Relaxed structures: PtPd6Cu

One point defect at a time was put into PtPd6Cu: Cu vacancy; Cu-on-Pt antisite. The perfect cell has 32 atoms. Its lattice was held, and the atoms relaxed.

PtPd6Cu (P4/mmm), relaxed in r2SCAN:
{"group": "P4/mmm", "cell": {"a": 3.877, "c": 7.75}, "sites": [["Cu", "1d", 0.5, 0.5, 0.5], ["Pd", "1a", 0, 0, 0], ["Pd", "1b", 0, 0, 0.5], ["Pd", "4i", 0, 0.5, 0.2568], ["Pt", "1c", 0.5, 0.5, 0]]}

PtPd6Cu (P4/mmm), relaxed in r2SCAN+SOC:
{"group": "P4/mmm", "cell": {"a": 3.879, "c": 7.738}, "sites": [["Cu", "1d", 0.5, 0.5, 0.5], ["Pd", "1a", 0, 0, 0], ["Pd", "1b", 0, 0, 0.5], ["Pd", "4i", 0, 0.5, 0.2564], ["Pt", "1c", 0.5, 0.5, 0]]}

A neutral Cu vacancy in PtPd6Cu (P4/mmm), 32-atom cell, relaxed in r2SCAN:
{"group": "I4/mmm", "cell": {"a": 7.753, "c": 15.5}, "sites": [["Cu", "2a", 0, 0, 0], ["Cu", "4c", 0, 0.5, 0], ["Pd", "8f", 0.25, 0.25, 0.25], ["Pd", "8h", 0.2487, 0.2487, 0.5], ["Pd", "16n", 0, 0.248, 0.3793], ["Pd", "16n", 0, 0.2511, 0.1213], ["Pt", "4d", 0, 0.5, 0.25], ["Pt", "4e", 0, 0, 0.2502]]}

A neutral Cu vacancy in PtPd6Cu (P4/mmm), 32-atom cell, relaxed in PBEsol:
{"group": "I4/mmm", "cell": {"a": 7.7, "c": 15.37}, "sites": [["Cu", "2a", 0, 0, 0], ["Cu", "4c", 0, 0.5, 0], ["Pd", "8f", 0.25, 0.25, 0.25], ["Pd", "8h", 0.2486, 0.2486, 0.5], ["Pd", "16n", 0, 0.248, 0.379], ["Pd", "16n", 0, 0.251, 0.1216], ["Pt", "4d", 0, 0.5, 0.25], ["Pt", "4e", 0, 0, 0.2501]]}

A neutral Cu vacancy in PtPd6Cu (P4/mmm), 32-atom cell, relaxed in r2SCAN+SOC:
{"group": "I4/mmm", "cell": {"a": 7.759, "c": 15.477}, "sites": [["Cu", "2a", 0, 0, 0], ["Cu", "4c", 0, 0.5, 0], ["Pd", "8f", 0.25, 0.25, 0.25], ["Pd", "8h", 0.2486, 0.2486, 0.5], ["Pd", "16n", 0, 0.2481, 0.379], ["Pd", "16n", 0, 0.251, 0.1215], ["Pt", "4d", 0, 0.5, 0.25], ["Pt", "4e", 0, 0, 0.2502]]}

A neutral Cu-on-Pt antisite in PtPd6Cu (P4/mmm), 32-atom cell, relaxed in r2SCAN:
{"group": "I4/mmm", "cell": {"a": 7.753, "c": 15.5}, "sites": [["Cu", "2b", 0, 0, 0.5], ["Cu", "4d", 0, 0.5, 0.25], ["Cu", "4e", 0, 0, 0.2486], ["Pd", "8f", 0.25, 0.25, 0.25], ["Pd", "8h", 0.2468, 0.2468, 0.5], ["Pd", "16n", 0, 0.2469, 0.3721], ["Pd", "16n", 0, 0.2518, 0.1272], ["Pt", "2a", 0, 0, 0], ["Pt", "4c", 0, 0.5, 0]]}

A neutral Cu-on-Pt antisite in PtPd6Cu (P4/mmm), 32-atom cell, relaxed in PBEsol:
{"group": "I4/mmm", "cell": {"a": 7.7, "c": 15.37}, "sites": [["Cu", "2a", 0, 0, 0], ["Cu", "4d", 0, 0.5, 0.25], ["Cu", "4e", 0, 0, 0.251], ["Pd", "8f", 0.25, 0.25, 0.25], ["Pd", "8h", 0.2472, 0.2472, 0], ["Pd", "16n", 0, 0.2473, 0.1275], ["Pd", "16n", 0, 0.2514, 0.3728], ["Pt", "2b", 0, 0, 0.5], ["Pt", "4c", 0, 0.5, 0]]}

A neutral Cu-on-Pt antisite in PtPd6Cu (P4/mmm), 32-atom cell, relaxed in r2SCAN+SOC:
{"group": "I4/mmm", "cell": {"a": 7.759, "c": 15.477}, "sites": [["Cu", "2b", 0, 0, 0.5], ["Cu", "4d", 0, 0.5, 0.25], ["Cu", "4e", 0, 0, 0.2489], ["Pd", "8f", 0.25, 0.25, 0.25], ["Pd", "8h", 0.2471, 0.2471, 0.5], ["Pd", "16n", 0, 0.2472, 0.3724], ["Pd", "16n", 0, 0.2514, 0.1273], ["Pt", "2a", 0, 0, 0], ["Pt", "4c", 0, 0.5, 0]]}
